Relaxed structures from a DFT study of P on O's site in HfSiO4 (I41/amd)

They can include metastable forms and reference structures, such as a clean host or a free molecule. Learned potentials proposed many of the starting structures, and made any amorphous part.

A periodic cell (Hf42O167PSi42, charge -1), relaxed in r2SCAN:
252
Lattice="-13.1625 0 5.9708 -6.5812 -13.1625 0 3.2906 3.2906 14.927" pbc="T T T"
O -4.506 -8.211 0.33
Si -3.293 -4.947 0.741
P -6.286 -12.825 1.236
O -6.648 -10.096 1.23
O -9.817 -12.734 1.826
O -3.288 -6.162 1.823
O -3.302 -3.736 1.826
Si -6.582 -4.903 2.243
Hf -3.265 -1.654 2.231
Si -6.583 -11.224 2.392
O -5.354 -1.637 2.65
O -5.363 -8.167 2.688
O -7.813 -8.14 2.688
O -1.234 -1.818 2.66
O -11.938 -11.524 3.311
O -7.802 -4.919 3.314
O -5.367 -4.918 3.319
O -7.819 -11.277 3.456
O -5.368 -11.164 3.498
Hf -9.872 -4.947 3.72
Hf -3.297 -4.935 3.73
Si -6.573 -1.642 3.724
Hf -9.865 -11.508 3.751
Si -6.589 -8.167 3.756
O -9.842 -2.878 4.106
O -3.267 -0.431 4.138
O -9.899 -9.437 4.154
O -9.891 -7.008 4.155
O -3.288 -7.002 4.154
O -3.312 -2.869 4.152
O 0.008 -0.418 4.746
O -13.166 -9.474 4.801
O -13.166 -7.052 4.803
O -6.578 -6.953 4.833
O -6.58 -2.856 4.806
O -6.574 -0.431 4.808
O -6.62 -9.351 4.881
Hf -13.172 -11.538 5.227
Si -9.886 -8.225 5.234
Hf -13.165 -5.017 5.203
Hf -6.585 -4.915 5.233
Si -9.868 -1.683 5.21
Si -3.295 -1.646 5.221
Hf -6.588 -11.473 5.263
O -17.605 -11.374 5.537
O -11.1 -11.526 5.643
O -11.093 -4.954 5.633
O -8.66 -4.938 5.635
O -4.511 -4.932 5.641
O -2.078 -4.936 5.64
O -15.22 -11.535 5.653
O -8.672 -11.533 5.681
O -15.24 -8.25 6.301
O -11.103 -8.245 6.311
O -8.674 -8.212 6.319
O -4.504 -8.223 6.311
O -11.071 -1.83 6.279
O -8.649 -1.649 6.286
O -4.512 -1.641 6.301
O -2.084 -1.639 6.306
Hf -13.198 -1.9 6.624
Si -16.474 -11.513 6.705
Si -9.896 -11.526 6.734
Hf -13.172 -8.282 6.719
Hf -6.591 -8.206 6.726
Si -9.875 -4.952 6.715
Si -3.294 -4.936 6.717
Hf -6.591 -1.646 6.718
O -13.166 -10.327 7.136
O -6.592 -10.3 7.144
O -13.165 -6.251 7.146
O -6.585 -6.143 7.142
O -13.172 -3.878 7.103
O -6.586 -3.717 7.135
O -6.582 0.409 7.141
O -0.011 0.419 7.124
O -16.477 -10.305 7.803
O -9.891 -10.307 7.811
O -9.886 -6.169 7.794
O -3.294 -6.153 7.795
O -9.841 -3.753 7.812
O -3.293 -3.721 7.797
O -9.863 0.424 7.785
O -3.32 0.422 7.812
Si -13.176 -11.538 8.219
Hf -16.464 -8.233 8.217
Hf -9.882 -8.233 8.215
Hf -3.291 -8.232 8.204
Si -13.165 -5.044 8.227
Si -6.583 -4.931 8.218
Hf -9.905 -1.669 8.193
Hf -3.299 -1.648 8.209
Si -0.01 1.632 8.207
O -14.387 -8.254 8.628
O -11.95 -8.26 8.638
O -7.803 -8.229 8.626
O -5.368 -8.229 8.625
O -7.812 -1.655 8.618
O -5.373 -1.657 8.624
O -1.223 -1.652 8.613
O -11.902 -1.911 8.683
O -14.39 -11.519 9.296
O -11.958 -11.528 9.297
O -14.382 -4.98 9.297
O -11.949 -4.984 9.299
O -7.795 -4.946 9.298
O -5.364 -4.932 9.291
O -1.226 1.63 9.286
O 1.212 1.633 9.271
Hf -16.477 -11.506 9.715
Si -13.172 -8.245 9.709
Si -6.585 -8.233 9.704
Hf -9.869 -4.94 9.701
Hf -3.291 -4.94 9.7
Si -13.159 -1.685 9.676
Si -6.597 -1.655 9.696
Si -0.005 -1.656 9.688
Hf -3.302 1.64 9.706
O -16.418 -9.433 10.129
O -9.867 -9.449 10.125
O -9.869 -7.017 10.117
O -3.29 -7.018 10.095
O -9.825 -2.88 10.133
O -3.293 -2.864 10.113
O -9.921 -0.433 10.101
O -3.295 -0.431 10.113
O -13.17 -9.455 10.794
O -6.592 -9.456 10.772
O -13.17 -7.025 10.786
O -6.588 -7.015 10.78
O -13.195 -2.865 10.821
O -6.591 -2.867 10.781
O -6.594 -0.437 10.775
O -0.002 -0.441 10.768
Si -16.449 -8.218 11.203
Si -9.869 -8.23 11.2
Si -3.294 -8.241 11.169
Hf -13.168 -4.939 11.203
Hf -6.583 -4.942 11.197
Si -9.879 -1.646 11.184
Si -3.296 -1.647 11.191
Hf -6.589 1.636 11.192
Hf -0.005 1.634 11.18
O -15.237 -11.531 11.608
O -8.656 -4.956 11.609
O -11.091 -4.939 11.608
O -4.507 -4.931 11.6
O -2.075 -4.931 11.598
O -4.512 1.643 11.607
O -2.08 1.645 11.602
O 2.065 1.59 11.557
O -17.668 -11.551 11.654
O -4.526 -8.234 12.221
O -15.235 -8.219 12.286
O -11.088 -8.228 12.274
O -8.655 -8.227 12.282
O -11.093 -1.655 12.268
O -8.663 -1.626 12.268
O -4.514 -1.635 12.267
O -2.078 -1.64 12.267
Hf -13.16 -8.233 12.689
Hf -6.575 -8.228 12.69
Si -9.874 -4.945 12.683
Si -3.29 -4.916 12.679
Hf -13.17 -1.65 12.665
Hf -0.007 -1.656 12.674
Hf -6.588 -1.649 12.678
Si -9.86 1.63 12.7
Si -3.294 1.65 12.682
O -13.16 -10.307 13.099
O -6.576 -10.314 13.09
O -13.162 -6.157 13.098
O -6.585 -6.146 13.094
O -13.165 -3.724 13.109
O -6.588 -3.719 13.093
O -6.58 0.422 13.095
O -0.023 0.416 13.077
O -3.293 -3.681 13.74
O -16.44 -10.309 13.766
O -9.876 -10.296 13.761
O -9.877 -6.159 13.766
O -3.291 -6.11 13.769
O -9.87 -3.727 13.756
O -9.852 0.416 13.78
O -3.292 0.435 13.761
Hf -3.282 -8.206 14.127
Hf -9.862 -8.229 14.183
Si -13.163 -4.943 14.181
Si -6.585 -4.932 14.178
Hf -9.876 -1.659 14.172
Hf -3.293 -1.625 14.175
Si -6.576 1.638 14.176
Si -0.02 1.626 14.162
O -5.38 -8.177 14.54
O -14.376 -8.234 14.592
O -11.942 -8.233 14.59
O -7.795 -8.243 14.611
O -11.949 -1.655 14.582
O -7.8 -1.664 14.582
O -5.366 -1.647 14.586
O -1.218 -1.641 14.588
O -7.792 1.637 15.25
O 1.191 1.552 15.236
O -1.228 1.656 15.248
O -14.381 -4.948 15.257
O -11.946 -4.945 15.257
O -7.802 -4.944 15.254
O -5.374 -4.899 15.26
O -5.361 1.639 15.254
Si -13.158 -8.237 15.67
Si -6.55 -8.226 15.669
Hf -9.87 -4.947 15.665
Hf -3.294 -4.865 15.658
Si -6.585 -1.655 15.663
Hf -9.87 1.623 15.658
Hf -3.288 1.657 15.673
O -16.456 -9.46 16.066
O -9.873 -9.442 16.083
O -9.872 -7.015 16.086
O -9.872 -2.883 16.069
O -3.289 -2.815 16.08
O -9.875 -0.458 16.076
O -3.291 -0.4 16.088
O -13.156 -9.456 16.744
O -13.156 -7.017 16.743
O -13.171 -2.872 16.74
O -6.588 -0.436 16.735
O -6.566 -7.007 16.75
O -6.587 -2.865 16.75
Si -9.866 -8.23 17.166
Hf -13.161 -4.943 17.163
Hf -6.575 -4.939 17.171
Si -9.876 -1.674 17.154
Hf -6.58 1.637 17.158
O -8.655 1.593 17.538
O -8.653 -4.953 17.572
O -11.084 -4.948 17.566
O -4.501 1.657 17.575
O -15.23 -8.237 18.199
O -11.082 -8.238 18.245
O -11.096 -1.696 18.228
O -8.658 -1.689 18.233
Si -9.871 -4.971 18.646
Si -9.881 1.601 18.606
Hf -13.159 -8.224 18.655
O -13.134 -6.133 19.04
O -13.169 -3.717 19.07
O -6.612 2.847 19.079
O -9.899 2.821 19.637
O -9.889 0.343 19.653
Si -13.164 -4.938 20.146
O -11.949 -1.669 20.554

A periodic cell (Hf42O167PSi42, charge +1), relaxed in r2SCAN:
252
Lattice="-13.1625 0 5.9708 -6.5812 -13.1625 0 3.2906 3.2906 14.927" pbc="T T T"
O -4.503 -8.192 0.326
Si -3.295 -4.949 0.744
P -7.222 -12.717 1.156
O -6.494 -10.093 1.2
O -3.283 -6.161 1.825
O -3.322 -3.746 1.837
O -9.967 -12.764 1.922
Si -6.585 -4.882 2.254
Hf -3.299 -1.7 2.266
Si -6.642 -11.15 2.399
O -7.797 -8.175 2.687
O -5.353 -8.131 2.675
O -1.276 -1.862 2.702
O -5.368 -1.649 2.662
O -11.938 -11.493 3.349
O -7.806 -4.899 3.323
O -5.372 -4.913 3.333
O -5.38 -11.422 3.362
O -7.828 -11.126 3.511
Hf -9.874 -4.928 3.73
Hf -3.301 -4.942 3.744
Si -6.585 -1.634 3.737
Hf -9.883 -11.503 3.82
Si -6.568 -8.16 3.755
O -9.867 -2.856 4.132
O -9.931 -9.423 4.159
O -9.88 -6.996 4.15
O -3.278 -7.004 4.155
O -3.345 -2.874 4.169
O -3.258 -0.431 4.182
O -13.159 -9.463 4.811
O -13.164 -7.045 4.801
O -6.596 -6.954 4.835
O -6.593 -2.843 4.822
O -6.578 -0.417 4.814
O -0.059 -0.398 4.765
O -6.508 -9.365 4.859
Hf -13.158 -11.524 5.241
Si -9.889 -8.209 5.234
Hf -13.167 -5.016 5.198
Hf -6.588 -4.906 5.243
Si -3.295 -1.654 5.245
Si -9.864 -1.642 5.211
Hf -6.588 -11.478 5.282
O -17.627 -11.497 5.61
O -15.219 -11.517 5.641
O -11.101 -4.945 5.633
O -8.666 -4.918 5.643
O -2.074 -4.923 5.646
O -11.092 -11.519 5.669
O -8.668 -11.534 5.704
O -4.512 -4.941 5.652
O -15.234 -8.242 6.301
O -11.098 -8.215 6.321
O -8.663 -8.223 6.301
O -4.494 -8.2 6.323
O -11.093 -1.669 6.278
O -2.077 -1.673 6.321
O -8.663 -1.629 6.308
O -4.512 -1.637 6.324
Hf -13.147 -1.895 6.62
Si -16.432 -11.506 6.721
Hf -13.169 -8.268 6.724
Hf -6.581 -8.199 6.715
Si -9.885 -4.93 6.717
Si -3.291 -4.934 6.724
Hf -6.585 -1.639 6.726
Si -9.887 -11.523 6.764
O -13.161 -10.318 7.142
O -6.588 -10.294 7.144
O -13.175 -6.227 7.137
O -6.59 -6.137 7.146
O -13.168 -3.846 7.114
O -6.586 -3.706 7.14
O -6.585 0.422 7.145
O -0.001 0.429 7.133
O -16.458 -10.291 7.796
O -9.892 -10.299 7.826
O -9.877 -6.144 7.8
O -3.28 -6.149 7.806
O -9.901 -3.712 7.796
O -3.299 -3.722 7.809
O -9.901 0.437 7.791
O -3.316 0.424 7.833
Si -13.169 -11.528 8.226
Hf -16.454 -8.219 8.215
Hf -9.884 -8.222 8.209
Hf -3.289 -8.222 8.208
Si -13.175 -5.03 8.229
Si -6.587 -4.922 8.219
Hf -9.891 -1.638 8.205
Hf -3.297 -1.647 8.225
Si -0.006 1.642 8.216
O -14.386 -8.246 8.633
O -11.951 -8.243 8.635
O -7.812 -8.224 8.61
O -5.367 -8.219 8.612
O -12.009 -1.594 8.561
O -7.817 -1.642 8.631
O -5.378 -1.647 8.634
O -1.22 -1.648 8.623
O -14.392 -11.52 9.295
O -11.957 -11.522 9.308
O -14.387 -4.968 9.303
O -11.953 -4.968 9.293
O -7.804 -4.917 9.296
O -5.371 -4.929 9.299
O -1.221 1.637 9.294
O 1.213 1.641 9.287
Hf -16.457 -11.505 9.715
Hf -9.88 -11.513 9.72
Si -13.169 -8.235 9.71
Si -6.591 -8.224 9.668
Hf -9.877 -4.931 9.701
Hf -3.287 -4.928 9.699
Si -13.198 -1.653 9.69
Si -0.001 -1.655 9.695
Si -6.597 -1.642 9.707
O -16.46 -9.437 10.124
O -9.88 -9.436 10.125
O -9.878 -7.001 10.113
O -3.321 -7.005 10.118
O -9.905 -2.852 10.107
O -3.295 -2.855 10.12
O -9.899 -0.422 10.106
O -3.292 -0.421 10.129
O -13.165 -9.447 10.793
O -6.593 -9.439 10.757
O -13.164 -7.016 10.788
O -6.6 -7.015 10.763
O -13.105 -2.85 10.797
O -6.591 -2.859 10.788
O -6.594 -0.429 10.789
O 0.002 -0.438 10.774
Si -16.451 -8.22 11.203
Si -9.897 -8.215 11.188
Si -3.318 -8.225 11.184
Hf -13.162 -4.931 11.204
Hf -6.573 -4.921 11.191
Si -9.887 -1.636 11.191
Si -3.296 -1.638 11.2
Hf -6.582 1.643 11.204
Hf 0.005 1.62 11.179
O -17.667 -11.517 11.622
O -15.238 -11.515 11.609
O -11.081 -4.941 11.608
O -8.643 -4.945 11.612
O -4.505 -4.908 11.601
O -2.07 -4.916 11.602
O 2.073 1.613 11.585
O -4.505 1.657 11.616
O -2.067 1.671 11.612
O -15.234 -8.229 12.282
O -11.088 -8.215 12.289
O -8.671 -8.22 12.27
O -4.514 -8.204 12.317
O -11.095 -1.622 12.277
O -8.664 -1.647 12.264
O -4.513 -1.633 12.277
O -2.078 -1.636 12.275
Hf -6.637 -8.244 12.57
Hf -13.167 -8.226 12.685
Si -9.864 -4.939 12.684
Si -3.288 -4.887 12.674
Hf -0.006 -1.652 12.681
Hf -13.167 -1.646 12.682
Hf -6.588 -1.649 12.691
Si -9.868 1.647 12.694
Si -3.285 1.667 12.687
O -13.153 -10.298 13.103
O -6.533 -10.291 13.101
O -13.158 -6.153 13.1
O -6.509 -6.204 13.124
O -13.16 -3.72 13.104
O -6.578 -3.749 13.095
O -6.579 0.428 13.101
O -0.033 0.43 13.068
O -16.449 -10.298 13.773
O -9.855 -10.277 13.765
O -9.851 -6.161 13.762
O -3.29 -6.1 13.754
O -9.869 -3.724 13.762
O -3.289 -3.673 13.757
O -9.861 0.431 13.773
O -3.285 0.454 13.768
Hf -3.136 -8.138 14.061
Hf -9.867 -8.22 14.191
Si -6.561 -4.961 14.183
Si -13.157 -4.938 14.181
Hf -9.877 -1.647 14.171
Hf -3.294 -1.602 14.177
Si -6.572 1.646 14.178
Si -0.01 1.629 14.165
O -7.607 -8.235 14.54
O -14.37 -8.226 14.598
O -11.921 -8.223 14.598
O -11.947 -1.653 14.588
O -7.798 -1.658 14.585
O -5.367 -1.642 14.591
O -1.218 -1.645 14.589
O -5.062 -8.558 15.058
O 1.204 1.521 15.234
O -7.784 -4.956 15.255
O -14.372 -4.94 15.263
O -11.936 -4.944 15.255
O -5.351 -4.928 15.271
O -7.79 1.65 15.252
O -5.354 1.653 15.257
O -1.219 1.664 15.25
Si -13.148 -8.226 15.668
Hf -9.858 -4.931 15.664
Hf -3.278 -4.819 15.668
Si -6.584 -1.649 15.669
Hf -9.867 1.634 15.663
Hf -3.281 1.663 15.676
Si -6.576 -8.281 15.774
O -16.489 -9.447 16.093
O -9.811 -9.423 16.08
O -9.816 -7.016 16.072
O -9.871 -2.872 16.074
O -3.296 -2.795 16.09
O -9.874 -0.442 16.077
O -3.288 -0.388 16.09
O -13.141 -9.442 16.746
O -13.14 -7.012 16.749
O -13.164 -2.868 16.749
O -6.586 -0.43 16.744
O -6.553 -7.016 16.765
O -6.578 -2.863 16.752
Si -9.837 -8.216 17.172
Hf -13.156 -4.937 17.161
Hf -6.574 -4.926 17.177
Si -9.874 -1.658 17.155
Hf -6.578 1.642 17.154
O -8.649 1.617 17.544
O -11.081 -4.963 17.569
O -8.652 -4.941 17.568
O -4.505 1.671 17.577
O -15.214 -8.218 18.188
O -11.069 -8.226 18.23
O -11.091 -1.675 18.235
O -8.658 -1.675 18.235
Hf -13.113 -8.227 18.632
Si -9.866 -4.968 18.648
Si -9.863 1.626 18.62
O -13.165 -6.157 19.069
O -13.152 -3.724 19.063
O -6.581 2.871 19.065
O -9.863 0.37 19.677
O -9.837 2.847 19.671
Si -13.157 -4.936 20.148
O -11.949 -1.656 20.558

A periodic cell (Hf42O167PSi42, charge +3), relaxed in r2SCAN:
252
Lattice="-13.1625 0 5.9708 -6.5812 -13.1625 0 3.2906 3.2906 14.927" pbc="T T T"
O -4.515 -8.249 0.328
Si -3.288 -4.996 0.735
O -6.582 -10.404 1.116
O -9.275 -12.816 1.626
P -1.065 0.022 1.652
O -3.291 -6.193 1.827
O -3.307 -3.783 1.844
Si -6.58 -4.928 2.242
Hf -3.431 -1.814 2.243
Si -6.704 -11.288 2.448
O -5.377 -8.248 2.646
O -7.795 -8.266 2.673
O -5.391 -1.646 2.65
O -1.249 -1.244 2.738
O -11.892 -11.564 3.298
O -7.797 -4.92 3.316
O -5.36 -4.926 3.317
O -5.404 -11.479 3.351
O -7.862 -11.148 3.559
Hf -9.866 -4.92 3.723
Si -6.616 -1.639 3.737
Si -6.573 -8.203 3.756
Hf -3.299 -4.99 3.755
Hf -9.914 -11.402 3.922
O -9.862 -6.981 4.143
O -3.3 -7.03 4.143
O -9.849 -2.855 4.122
O -3.256 -2.829 4.115
O -3.342 -0.385 4.078
O -9.936 -9.385 4.186
O -13.147 -9.482 4.804
O -13.166 -7.06 4.801
O -6.586 -6.971 4.805
O -6.582 -2.854 4.805
O -6.588 -0.42 4.804
O 0.065 -0.346 4.838
O -6.515 -9.383 4.881
Hf -13.163 -5.042 5.179
Hf -6.589 -4.921 5.229
Si -9.806 -1.64 5.191
Si -3.283 -1.588 5.197
Hf -13.2 -11.532 5.251
Si -9.882 -8.162 5.258
Hf -6.574 -11.442 5.35
O -17.718 -11.585 5.646
O -15.268 -11.525 5.632
O -11.104 -4.933 5.634
O -8.666 -4.917 5.636
O -4.502 -4.919 5.625
O -2.075 -4.925 5.618
O -11.112 -11.482 5.693
O -8.69 -11.523 5.738
O -15.24 -8.259 6.301
O -11.096 -8.19 6.33
O -8.654 -8.204 6.317
O -4.499 -8.211 6.316
O -11.04 -1.657 6.254
O -8.625 -1.636 6.303
O -4.496 -1.618 6.277
O -2.06 -1.577 6.267
Hf -13.034 -1.912 6.494
Si -16.484 -11.537 6.715
Hf -13.164 -8.266 6.727
Hf -6.574 -8.188 6.741
Si -9.883 -4.928 6.714
Si -3.286 -4.918 6.708
Hf -6.553 -1.648 6.72
Si -9.909 -11.505 6.802
O -13.185 -10.321 7.139
O -13.168 -6.204 7.118
O -6.58 -6.132 7.129
O -13.186 -3.793 7.129
O -6.574 -3.707 7.128
O -6.592 0.423 7.136
O -6.588 -10.283 7.177
O -0.006 0.448 7.168
O -16.485 -10.322 7.792
O -9.872 -6.137 7.804
O -3.285 -6.135 7.78
O -9.896 -3.702 7.785
O -3.283 -3.696 7.779
O -9.902 0.412 7.794
O -3.336 0.434 7.849
O -9.9 -10.28 7.85
Si -13.175 -11.53 8.227
Hf -16.448 -8.257 8.208
Hf -9.872 -8.211 8.238
Hf -3.28 -8.216 8.182
Si -13.168 -5.014 8.215
Si -6.578 -4.92 8.213
Hf -9.829 -1.648 8.211
Hf -3.289 -1.633 8.217
Si -6.594 -11.506 8.254
O -12.01 -1.567 8.518
O -14.383 -8.249 8.628
O -11.949 -8.237 8.633
O -7.795 -8.218 8.633
O -5.357 -8.218 8.628
O -7.792 -1.646 8.63
O -5.361 -1.647 8.617
O -1.213 -1.643 8.614
O -14.4 -11.53 9.292
O -11.963 -11.516 9.308
O -14.392 -4.966 9.276
O -11.951 -4.959 9.284
O -7.798 -4.919 9.288
O -5.362 -4.927 9.289
O -1.228 1.651 9.324
O 1.211 1.65 9.313
Hf -16.454 -11.521 9.71
Hf -9.885 -11.506 9.743
Si -13.166 -8.237 9.709
Si -6.575 -8.226 9.702
Hf -9.866 -4.937 9.701
Hf -3.284 -4.919 9.68
Si -6.57 -1.647 9.708
Si 0.001 -1.647 9.703
Si -13.063 -1.547 9.745
O -16.462 -9.456 10.116
O -9.86 -9.433 10.145
O -9.86 -7.003 10.131
O -3.272 -6.991 10.076
O -9.903 -2.85 10.095
O -3.29 -2.851 10.107
O -9.904 -0.435 10.107
O -3.283 -0.422 10.133
O -13.198 -2.824 10.699
O -13.163 -9.446 10.792
O -6.579 -9.439 10.799
O -13.166 -7.01 10.779
O -6.579 -7.015 10.789
O -6.576 -2.863 10.785
O -6.576 -0.431 10.783
O 0.003 -0.434 10.783
Si -3.271 -8.215 11.124
Si -16.454 -8.242 11.199
Si -9.86 -8.217 11.216
Hf -13.158 -4.943 11.182
Hf -6.576 -4.932 11.193
Si -9.882 -1.648 11.196
Si -3.291 -1.644 11.199
Hf -6.583 1.642 11.202
Hf -0.003 1.63 11.207
O -17.668 -11.508 11.619
O -15.241 -11.531 11.601
O -11.086 -4.927 11.601
O -8.65 -4.933 11.602
O -4.503 -4.923 11.601
O -2.066 -4.911 11.591
O -4.505 1.649 11.621
O -2.065 1.666 11.634
O 2.074 1.662 11.599
O -4.477 -8.213 12.22
O -15.232 -8.233 12.267
O -11.075 -8.215 12.292
O -8.641 -8.226 12.306
O -11.104 -1.655 12.268
O -8.663 -1.65 12.266
O -2.076 -1.654 12.282
O -4.505 -1.648 12.281
Hf -6.576 -8.243 12.647
Hf -13.157 -8.226 12.682
Si -9.866 -4.937 12.682
Si -3.281 -4.888 12.663
Hf -6.582 -1.651 12.685
Hf -0.007 -1.669 12.678
Hf -13.165 -1.625 12.712
Si -9.865 1.641 12.69
Si -3.289 1.655 12.697
O -13.162 -10.301 13.097
O -6.572 -6.184 13.116
O -13.157 -6.139 13.081
O -13.167 -3.707 13.065
O -6.569 -3.737 13.105
O -6.585 0.422 13.094
O -0.029 0.408 13.094
O -6.507 -10.311 13.155
O -3.26 -6.117 13.739
O -16.45 -10.303 13.761
O -9.872 -10.297 13.784
O -9.855 -6.155 13.766
O -9.864 -3.725 13.764
O -3.291 -3.709 13.781
O -9.876 0.423 13.768
O -3.284 0.439 13.777
Hf -3.231 -8.125 13.993
Hf -9.871 -8.223 14.194
Si -6.569 -4.953 14.181
Si -13.158 -4.921 14.16
Hf -9.869 -1.654 14.178
Hf -3.294 -1.635 14.176
Si -6.591 1.641 14.165
Si 0.017 1.597 14.192
O -7.731 -8.299 14.643
O -14.364 -8.218 14.577
O -11.927 -8.225 14.588
O -5.247 -8.162 14.56
O -7.797 -1.657 14.585
O -1.216 -1.664 14.597
O -11.95 -1.648 14.589
O -5.36 -1.644 14.592
O -14.371 -4.921 15.243
O -11.941 -4.926 15.241
O -7.799 1.639 15.249
O -5.375 1.64 15.249
O -7.776 -4.961 15.274
O -5.353 -4.979 15.272
O 1.221 1.404 15.288
O -1.198 1.669 15.293
Si -6.472 -8.135 15.61
Hf -9.873 1.641 15.648
Si -13.151 -8.222 15.655
Hf -9.87 -4.939 15.659
Hf -3.281 -4.903 15.681
Si -6.582 -1.649 15.663
Hf -3.332 1.644 15.651
O -9.855 -9.454 16.093
O -16.436 -9.442 16.051
O -9.838 -7.021 16.083
O -9.869 -2.873 16.071
O -3.297 -2.865 16.098
O -9.869 -0.432 16.09
O -3.279 -0.425 16.085
O -13.145 -9.438 16.738
O -13.141 -7.011 16.741
O -6.565 -2.871 16.742
O -6.592 -0.435 16.745
O -6.562 -7.086 16.812
O -13.164 -2.864 16.752
Hf -13.159 -4.937 17.148
Hf -6.587 1.643 17.139
Si -9.839 -8.233 17.166
Hf -6.587 -4.91 17.173
Si -9.87 -1.661 17.152
O -11.085 -4.968 17.567
O -8.648 -4.953 17.573
O -4.514 1.649 17.562
O -8.644 1.681 17.55
O -15.216 -8.201 18.189
O -11.055 -8.223 18.248
O -11.084 -1.682 18.24
O -8.653 -1.694 18.233
Hf -13.119 -8.231 18.62
Si -9.87 -4.983 18.644
Si -9.86 1.668 18.608
O -13.179 -6.18 19.071
O -13.159 -3.74 19.069
O -6.547 2.87 19.051
O -9.825 0.377 19.628
O -9.846 2.851 19.746
Si -13.165 -4.959 20.146
O -11.937 -1.675 20.564
